Relaxed structures: TiO2

In TiO2, every Ti atom was replaced by Si, Zr, Sn or Hf. Each began in the structure of TiO2, and the atoms and the lattice relaxed within its symmetry.

TiO2 (Pbcn), relaxed in LDA+U (SIESTA):
{"group": "Pbcn", "cell": {"a": 4.508, "b": 5.482, "c": 4.942}, "sites": [["O", "8d", 0.2294, 0.115, 0.4191], ["Ti", "4c", 0, 0.1629, 0.75]]}

ZrO2 (Pbcn), relaxed in PBEsol (VASP):
{"group": "Pbcn", "cell": {"a": 5.002, "b": 5.656, "c": 5.19}, "sites": [["O", "8d", 0.227, 0.0972, 0.4312], ["Zr", "4c", 0, 0.1924, 0.75]]}

SnO2 (Pbcn), relaxed in LDA+U (SIESTA):
{"group": "Pbcn", "cell": {"a": 4.79, "b": 5.683, "c": 5.225}, "sites": [["O", "8d", 0.2343, 0.0957, 0.4279], ["Sn", "4c", 0, 0.1765, 0.75]]}

ZrO2 (Ccce), held on the lattice of TiO2, relaxed in PBEsol (VASP):
{"group": "Ccce", "origin": 2, "cell": {"a": 4.541, "b": 4.886, "c": 5.498}, "sites": [["O", "8h", 0.25, 0, 0.0514], ["Zr", "4a", 0, 0.25, 0.25]]}

ZrO2 (Ccce), held on the lattice of TiO2, relaxed in LDA+U (SIESTA):
{"group": "Ccce", "origin": 2, "cell": {"a": 4.508, "b": 4.942, "c": 5.482}, "sites": [["O", "8h", 0.25, 0, 0.052], ["Zr", "4a", 0, 0.25, 0.25]]}
